Relaxed structures: ReRu

The crystal structure of ReRu was changed from P-3m1 to CuPt type or CsCl type. The composition was held, and the atoms and the lattice relaxed within each structure's symmetry.

ReRu (R-3m), relaxed in PBE (GPAW):
{"group": "R-3m", "cell": {"a": 2.731, "c": 13.35}, "sites": [["Re", "3a", 0, 0, 0], ["Ru", "3b", 0, 0, 0.5]]}

ReRu (Pm-3m), spin-polarized, unstable to distortion according to a learned potential, relaxed in PBE (GPAW):
{"group": "Pm-3m", "cell": {"a": 3.083}, "sites": [["Re", "1a", 0, 0, 0], ["Ru", "1b", 0.5, 0.5, 0.5]]}
